Relaxed structures: Y3RuAu2

One point defect at a time was put into Y3RuAu2: Au-on-Y antisite (8-fold site); Au vacancy; Ru-on-Au antisite. The perfect cell has 24 atoms. Its lattice was held, and the atoms relaxed.

Y3RuAu2 (P4/mmm), relaxed in PBEsol (VASP):
{"group": "P4/mmm", "cell": {"a": 3.459, "c": 10.599}, "sites": [["Au", "2h", 0.5, 0.5, 0.1727], ["Ru", "1d", 0.5, 0.5, 0.5], ["Y", "1a", 0, 0, 0], ["Y", "2g", 0, 0, 0.3463]]}

A neutral Au-on-Y antisite (8-fold site) in Y3RuAu2 (P4/mmm), 24-atom cell, relaxed in r2SCAN (VASP):
{"group": "I4/mmm", "cell": {"a": 6.999, "c": 21.403}, "sites": [["Au", "2a", 0, 0, 0], ["Au", "16m", 0.2415, 0.2415, 0.413], ["Ru", "8f", 0.25, 0.25, 0.25], ["Y", "2b", 0, 0, 0.5], ["Y", "4c", 0, 0.5, 0], ["Y", "4e", 0, 0, 0.1684], ["Y", "4e", 0, 0, 0.3262], ["Y", "8g", 0, 0.5, 0.1737]]}

A neutral Au-on-Y antisite (8-fold site) in Y3RuAu2 (P4/mmm), 24-atom cell, relaxed in PBEsol (VASP):
{"group": "I4/mmm", "cell": {"a": 6.918, "c": 21.198}, "sites": [["Au", "2a", 0, 0, 0], ["Au", "16m", 0.2444, 0.2444, 0.4137], ["Ru", "8f", 0.25, 0.25, 0.25], ["Y", "2b", 0, 0, 0.5], ["Y", "4c", 0, 0.5, 0], ["Y", "4e", 0, 0, 0.169], ["Y", "4e", 0, 0, 0.3271], ["Y", "8g", 0, 0.5, 0.1735]]}

A neutral Au vacancy in Y3RuAu2 (P4/mmm), 24-atom cell, relaxed in r2SCAN (VASP):
{"group": "I4mm", "cell": {"a": 6.999, "c": 21.403}, "sites": [["Au", "2a", 0, 0, 0.1683], ["Au", "2a", 0, 0, 0.6678], ["Au", "2a", 0, 0, 0.8371], ["Au", "4b", 0, 0.5, 0.1632], ["Au", "4b", 0, 0.5, 0.3346], ["Ru", "2a", 0, 0, 0.5006], ["Ru", "2a", 0, 0, 0.9989], ["Ru", "4b", 0, 0.5, 0.4993], ["Y", "8c", 0.2475, 0.2475, 0.4221], ["Y", "8c", 0.2492, 0.2492, 0.0764], ["Y", "8c", 0.2496, 0.2496, 0.2508]]}

A neutral Au vacancy in Y3RuAu2 (P4/mmm), 24-atom cell, relaxed in PBEsol (VASP):
{"group": "I4mm", "cell": {"a": 6.918, "c": 21.198}, "sites": [["Au", "2a", 0, 0, 0.1672], ["Au", "2a", 0, 0, 0.6672], ["Au", "2a", 0, 0, 0.8372], ["Au", "4b", 0, 0.5, 0.1635], ["Au", "4b", 0, 0.5, 0.3349], ["Ru", "2a", 0, 0, 0.5009], ["Ru", "2a", 0, 0, 0.9988], ["Ru", "4b", 0, 0.5, 0.4992], ["Y", "8c", 0.2474, 0.2474, 0.4221], ["Y", "8c", 0.2493, 0.2493, 0.0765], ["Y", "8c", 0.2495, 0.2495, 0.2508]]}

A neutral Ru-on-Au antisite in Y3RuAu2 (P4/mmm), 24-atom cell, relaxed in r2SCAN (VASP):
{"group": "I4mm", "cell": {"a": 6.999, "c": 21.403}, "sites": [["Au", "2a", 0, 0, 0.1673], ["Au", "2a", 0, 0, 0.6617], ["Au", "2a", 0, 0, 0.8383], ["Au", "4b", 0, 0.5, 0.1648], ["Au", "4b", 0, 0.5, 0.3377], ["Ru", "2a", 0, 0, 0.3273], ["Ru", "2a", 0, 0, 0.4997], ["Ru", "2a", 0, 0, 0.9986], ["Ru", "4b", 0, 0.5, 0.4995], ["Y", "8c", 0.2462, 0.2462, 0.4218], ["Y", "8c", 0.2467, 0.2467, 0.2524], ["Y", "8c", 0.2492, 0.2492, 0.0767]]}

A neutral Ru-on-Au antisite in Y3RuAu2 (P4/mmm), 24-atom cell, relaxed in PBEsol (VASP):
{"group": "I4mm", "cell": {"a": 6.918, "c": 21.198}, "sites": [["Au", "2a", 0, 0, 0.1668], ["Au", "2a", 0, 0, 0.6619], ["Au", "2a", 0, 0, 0.8387], ["Au", "4b", 0, 0.5, 0.1646], ["Au", "4b", 0, 0.5, 0.3377], ["Ru", "2a", 0, 0, 0.3274], ["Ru", "2a", 0, 0, 0.5], ["Ru", "2a", 0, 0, 0.9983], ["Ru", "4b", 0, 0.5, 0.4994], ["Y", "8c", 0.2459, 0.2459, 0.4218], ["Y", "8c", 0.2466, 0.2466, 0.2525], ["Y", "8c", 0.249, 0.249, 0.0767]]}
